Relaxed structures: Hf3Zr3C2N2

Biaxial strain was applied to Hf3Zr3C2N2 in the (010) plane. Positive strain is tensile. Indices refer to the conventional cell of the ordered crystal (Pm). On the hexagonal axes of the simpler crystal in which Hf and Zr aren't told apart, (010) is of the type {11-20}. The atoms and the rest of the lattice relaxed, so that the only stress is the imposed one.

Hf3Zr3C2N2 (Pm), relaxed in LDA:
{"group": "Pm", "cell": {"a": 5.617, "b": 3.233, "c": 7.991, "beta": 104.22}, "sites": [["C", "1a", 0.6067, 0, 0.8271], ["C", "1b", 0.1063, 0.5, 0.829], ["Hf", "1a", 0.0004, 0, 0.0008], ["Hf", "1a", 0.2195, 0, 0.6746], ["Hf", "1a", 0.779, 0, 0.3226], ["N", "1a", 0.3939, 0, 0.1741], ["N", "1b", 0.8943, 0.5, 0.1722], ["Zr", "1b", 0.281, 0.5, 0.33], ["Zr", "1b", 0.5004, 0.5, 0.0016], ["Zr", "1b", 0.7184, 0.5, 0.668]]}

Hf3Zr3C2N2 (Pm), -0.8% biaxial strain in the (010) plane, relaxed in LDA:
10
Lattice="-1.3715 5.4015 0.0008 0.0011 0.0008 3.2452 7.9276 0.0011 0.0048" pbc="T T T"
Hf 0.007 0.004 0
Hf 5.039 1.184 0.006
C 5.722 3.279 0.006
C 6.423 0.577 1.628
Zr 2.24 1.517 1.622
Zr -0.673 2.705 1.623
Zr 4.303 3.881 1.629
N 0.141 4.831 1.623
N 0.844 2.127 3.245
Hf 1.497 4.21 3.245

Hf3Zr3C2N2 (Pm), +0.8% biaxial strain in the (010) plane, relaxed in LDA:
10
Lattice="-1.3936 5.4886 0.0007 0.001 0.0007 3.2206 8.0554 0.0011 0.0046" pbc="T T T"
Hf 0.005 0 0
Hf 5.137 1.207 0.005
C 5.821 3.329 0.006
C 6.533 0.583 1.615
Zr 2.258 1.546 1.61
Zr -0.685 2.745 1.611
Zr 4.39 3.943 1.616
N 0.139 4.91 1.61
N 0.852 2.165 3.22
Hf 1.505 4.277 3.221

Hf3Zr3C2N2 (Pm), +1.6% biaxial strain in the (010) plane, relaxed in LDA:
10
Lattice="-1.4047 5.5322 -0.0002 -0.0009 -0.0004 3.2089 8.1194 0.0011 0.0001" pbc="T T T"
N 0.854 2.184 0
Hf 1.506 4.31 0
Hf -1.4 5.53 0
C 6.588 0.586 1.604
Zr 2.266 1.56 1.605
Zr -0.691 2.764 1.604
Zr 4.434 3.974 1.604
N 0.136 4.95 1.605
Hf 5.186 1.219 3.208
C 5.87 3.353 3.208

Hf3Zr3C2N2 (Pm), +1.6% biaxial strain in the (010) plane, other dimensions held, relaxed in LDA:
10
Lattice="-1.4047 5.5322 -0.0001 -0.0009 -0.0003 3.2324 8.1194 0.0011 0.0002" pbc="T T T"
N 0.854 2.182 0
Hf 1.502 4.308 0.001
Hf -1.401 5.531 0
C 6.588 0.588 1.616
Zr 2.26 1.556 1.617
Zr -0.691 2.765 1.616
Zr 4.439 3.976 1.616
N 0.136 4.949 1.616
Hf 5.19 1.22 3.232
C 5.87 3.355 3.232
